Relaxed structures: Li6MgF8

One point defect at a time was put into Li6MgF8: Li vacancy; F vacancy (6-fold site); F vacancy (5-fold site). The perfect cell has 30 atoms. Its lattice was held, and the atoms relaxed.

A neutral Li vacancy in Li6MgF8 (Fm-3m), 30-atom cell, spin-polarized, relaxed in PBEsol (Quantum ESPRESSO):
{"group": "C2/m", "cell": {"a": 8.162, "b": 8.162, "c": 8.162, "beta": 90.0}, "sites": [["F", "4g", 0, 0.2484, 0], ["F", "4h", 0, 0.2395, 0.5], ["F", "4i", 0.01, 0.5, 0.7661], ["F", "4i", 0.0151, 0, 0.248], ["F", "4i", 0.2365, 0, 0.4892], ["F", "4i", 0.2488, 0, 0.0129], ["F", "8j", 0.2477, 0.2621, 0.7485], ["Li", "2a", 0, 0, 0], ["Li", "2b", 0, 0.5, 0], ["Li", "2c", 0, 0, 0.5], ["Li", "4e", 0.25, 0.25, 0], ["Li", "4f", 0.25, 0.25, 0.5], ["Li", "8j", 0.007, 0.2601, 0.2566], ["Mg", "4i", 0.2452, 0.5, 0.7469]]}

A neutral F vacancy (6-fold site) in Li6MgF8 (Fm-3m), 30-atom cell, spin-polarized, relaxed in PBEsol (Quantum ESPRESSO):
{"group": "P-4m2", "cell": {"a": 5.772, "c": 8.162}, "sites": [["F", "1a", 0, 0, 0], ["F", "1b", 0.5, 0.5, 0], ["F", "1c", 0.5, 0.5, 0.5], ["F", "2g", 0, 0.5, 0.0119], ["F", "2g", 0, 0.5, 0.4881], ["F", "8l", 0.2395, 0.2634, 0.2481], ["Li", "2e", 0, 0, 0.2419], ["Li", "2f", 0.5, 0.5, 0.2462], ["Li", "4h", 0.2513, 0.2513, 0], ["Li", "4i", 0.2556, 0.2556, 0.5], ["Mg", "2g", 0, 0.5, 0.2502]]}

A neutral F vacancy (5-fold site) in Li6MgF8 (Fm-3m), 30-atom cell, spin-polarized, relaxed in PBEsol (Quantum ESPRESSO):
{"group": "Amm2", "cell": {"a": 8.162, "b": 8.162, "c": 8.162}, "sites": [["F", "2a", 0, 0, 0.2381], ["F", "2a", 0, 0, 0.7614], ["F", "2b", 0.5, 0, 0.7322], ["F", "4c", 0.2375, 0, 0.001], ["F", "4c", 0.26, 0, 0.5002], ["F", "4d", 0, 0.2374, 0.0002], ["F", "4e", 0.5, 0.2399, 0.5014], ["F", "8f", 0.2479, 0.248, 0.7506], ["Li", "4c", 0.2372, 0, 0.2559], ["Li", "4c", 0.2474, 0, 0.7457], ["Li", "4d", 0, 0.2463, 0.7484], ["Li", "4e", 0.5, 0.2365, 0.7529], ["Li", "8f", 0.2521, 0.2471, 0.0011], ["Mg", "2a", 0, 0, 0.9992], ["Mg", "2b", 0.5, 0, 0.4887]]}
